Relaxed structures: LaP

In LaP, one La atom in 16 was replaced by Ca, Sr or Ba. All runs used one cell of 32 atoms, in which the atoms and the lattice relaxed.

Ca substituting for La in LaP (Fm-3m), 1 in 16, relaxed in PBEsol (Quantum ESPRESSO):
{"group": "Im-3m", "cell": {"a": 11.941}, "sites": [["Ca", "2a", 0, 0, 0], ["La", "6b", 0, 0, 0.5], ["La", "24h", 0, 0.2488, 0.2488], ["P", "8c", 0.25, 0.25, 0.25], ["P", "12d", 0, 0.25, 0.5], ["P", "12e", 0, 0, 0.2516]]}

Sr substituting for La in LaP (Fm-3m), 1 in 16, relaxed in PBEsol (Quantum ESPRESSO):
{"group": "Im-3m", "cell": {"a": 11.972}, "sites": [["La", "6b", 0, 0, 0.5], ["La", "24h", 0, 0.2495, 0.2495], ["P", "8c", 0.25, 0.25, 0.25], ["P", "12d", 0, 0.25, 0.5], ["P", "12e", 0, 0, 0.2552], ["Sr", "2a", 0, 0, 0]]}

Ba substituting for La in LaP (Fm-3m), 1 in 16, relaxed in PBEsol (Quantum ESPRESSO):
{"group": "Im-3m", "cell": {"a": 12.011}, "sites": [["Ba", "2a", 0, 0, 0], ["La", "6b", 0, 0, 0.5], ["La", "24h", 0, 0.2504, 0.2504], ["P", "8c", 0.25, 0.25, 0.25], ["P", "12d", 0, 0.25, 0.5], ["P", "12e", 0, 0, 0.2591]]}
